Crystal record: Sr2YAuO6 (Fm-3m)

This crystal was built from Ba2YAuO6 (Fm-3m) by replacing Ba by Sr.

The geometry is from r2SCAN (our DFT code, 500 eV cutoff) under symmetry constraints. Single-point runs followed with the hybrid HSE06 (VASP). Values from PBEsol (our DFT code) follow a separate relaxation.

Computing times, on virtual CPUs of a shared Intel Xeon server
Method | k-points | One run
r2SCAN (our DFT code) | 6×6×6 | 53 s on 1 CPU
PBEsol (our DFT code) | 6×6×6 | 34 s on 1 CPU
r2SCAN (our DFT code, second run) | 6×6×6 | 23 s on 1 CPU
DD-r2SCANH (VASP) | 3×3×3 | not given
HSE06 (VASP) | 3×3×3 | not given
One run is the wall time to compute the 10-atom cell from scratch, at fixed geometry with those k-points, plus any analysis of its bands, orbitals and charges, which differs between methods. One run of DD-r2SCANH (VASP) leaves out the run for its permittivity. Semilocal runs correct the energies, forces and stresses of HSE06 (VASP) for a coarse k-mesh, and a single run's time leaves them out.

A machine-learned potential finds that this structure, once disturbed, distorts and gains at least 49 meV per atom. The HSE06 k-mesh is coarse, which can put its gap about 0.05 eV off.

data_Sr2YAuO6
_symmetry_space_group_name_H-M 'Fm-3m'
_symmetry_Int_Tables_number 225
_cell_length_a 8.257
_cell_length_b 8.257
_cell_length_c 8.257
_cell_angle_alpha 90
_cell_angle_beta 90
_cell_angle_gamma 90
loop_
_atom_site_label
_atom_site_fract_x
_atom_site_fract_y
_atom_site_fract_z
O1 0 0 0.2618
Y1 0 0 0
Sr1 0.25 0.25 0.25
Au1 0 0 0.5

Y has 6 O at 2.16 Å; Au has 6 O at 1.97 Å.

Property | Method and value
Band gap (eV) | r2SCAN gives 2.38, HSE06 gives 3.59, PBEsol gives 2.01
Formation energy (eV/atom) | r2SCAN gives −2.273, PBEsol gives −2.142
Volume per atom (Å³) | r2SCAN gives 14.07, PBEsol gives 13.86
Mean static permittivity | r2SCAN gives 43.8, PBEsol gives 65.1
Bulk modulus (GPa) | PBEsol gives 146
Long-wavelength refractive index | r2SCAN gives 2.21, PBEsol gives 2.30

In r2SCAN the gap is direct; the valence edge is mainly O p and Au d; the conduction edge is mainly O p and Au d. In VASP, PBEsol gives a mean static permittivity of 55.0 (while in our DFT code it gives 65.1).

At 0 K, r2SCAN finds it unstable, with imaginary vibration at the zone centre (down to 161i cm⁻¹).